Monoclinic TiNi2Pt2 from first principles

This crystal was built from NbAu4 (R-3m) by replacing Au by Ni, then replacing Nb by Ti, then making a 2 + 2 superlattice of Ni and Pt (11-20) planes ({110} on the underlying cubic axes).

The DFT code relaxed the cell in r2SCAN, with the DFT code's soft PAW datasets, plane waves to 500 eV, Gaussian smearing of 0.1 eV. A copy was also relaxed with PBEsol.

Computing times, on virtual CPUs of a shared AMD EPYC server
Method | k-points | One run
r2SCAN | 7×6×3 | 2.6 min on 4 CPUs
PBEsol | 7×6×3 | 2.6 min on 2 CPUs
r2SCAN+rVV10 | 7×6×3 | 74 s on 4 CPUs
PBEsol+DMFT (w2dynamics) | 8×6×4 | not given
One run is the wall time to compute the 20-atom cell from scratch, at fixed geometry with those k-points, plus any analysis of its bands, orbitals and charges, which differs between methods. DMFT's k-points and times are for primitive cells, which can have fewer atoms, and one run covers its bands and all the iterations of its loop.

r2SCAN tends to overstate a metal's moments. The density of states is a broadened average over interpolated bands, and can be 20% or more from the value at the Fermi level itself. The spins were started parallel, and another order may lie lower.

The crystal is monoclinic, P2/c (No. 13), with a = 11.042 Å, b = 5.361 Å, c = 4.644 Å, β = 97.3°. Its sites are Ti 2e (0, 0.375, 1/4), 2e (0, 0.118, 3/4); Pt 4g (0.4016, 0.354, 0.047), 4g (0.1949, 0.642, 0.147); Ni 4g (0.4000, 0.124, 0.542), 4g (0.2016, 0.127, 0.146).

Formation energy (eV/atom): r2SCAN gives −0.224, PBEsol gives −0.222
Spin moment per atom (μB): r2SCAN gives 0.27, PBEsol gives 0.16
Volume per atom (Å³): r2SCAN gives 13.64, PBEsol gives 13.30
Density of states within 0.4 eV of E_F (states/eV per atom): r2SCAN gives 0.98, PBEsol gives 1.29

It has no band gap in r2SCAN, and the states at the Fermi level are mainly Ni d, Pt d and Ti d. The hybrid HISS in a DFT program has no result, as its electronic state failed the program's own checks. The hybrid HSE06 in a DFT program has no result, as its electronic state failed the program's own checks. Dynamical mean-field theory (PBEsol+DMFT in w2dynamics; U = 8.5 eV and J = 0.93 eV on Ni d; U = 3.7 eV and J = 0.57 eV on Ti d) describes the paramagnet at 600 K. Such results depend on U and J. The paramagnet is a Fermi liquid. It has a mass enhancement of 1.7 and no large unscreened d moment.